Relaxed structures: Al2AsP

One point defect at a time was put into Al2AsP: Al vacancy (next to 3 As and 1 P); P vacancy; Li interstitial. The perfect cell has 36 atoms. Its lattice was held, and the atoms relaxed.

A neutral P vacancy in Al2AsP (P3m1), 36-atom cell, spin-polarized, relaxed in PBE (GPAW):
{"group": "R3m", "cell": {"a": 11.901, "c": 19.553}, "sites": [["Al", "3a", 0, 0, 0.0807], ["Al", "3a", 0, 0, 0.4408], ["Al", "3a", 0, 0, 0.7773], ["Al", "9b", 0.1091, 0.2182, 0.9541], ["Al", "9b", 0.1096, 0.2193, 0.2761], ["Al", "9b", 0.1106, 0.2213, 0.6143], ["Al", "18c", 0.0013, 0.3343, 0.443], ["As", "9b", 0.1067, 0.2133, 0.1468], ["As", "9b", 0.1102, 0.2204, 0.825], ["As", "9b", 0.1105, 0.2209, 0.4873], ["P", "3a", 0, 0, 0.3181], ["P", "3a", 0, 0, 0.6545], ["P", "18c", 0.002, 0.3342, 0.3198]]}

A neutral Li interstitial in Al2AsP (P3m1), 36-atom cell, relaxed in PBE (GPAW):
{"group": "R3m", "cell": {"a": 11.901, "c": 19.553}, "sites": [["Al", "9b", 0.1094, 0.2188, 0.3296], ["Al", "9b", 0.1105, 0.2209, 0.9959], ["Al", "9b", 0.1109, 0.5554, 0.331], ["Al", "9b", 0.2175, 0.435, 0.5061], ["Al", "9b", 0.2217, 0.4434, 0.1691], ["Al", "9b", 0.222, 0.444, 0.8355], ["As", "9b", 0.2207, 0.4415, 0.3766], ["As", "9b", 0.2215, 0.443, 0.0416], ["As", "9b", 0.2219, 0.1109, 0.0413], ["Li", "3a", 0, 0, 0.7672], ["P", "9b", 0.108, 0.216, 0.5426], ["P", "9b", 0.1101, 0.2203, 0.8728], ["P", "9b", 0.111, 0.222, 0.2074]]}
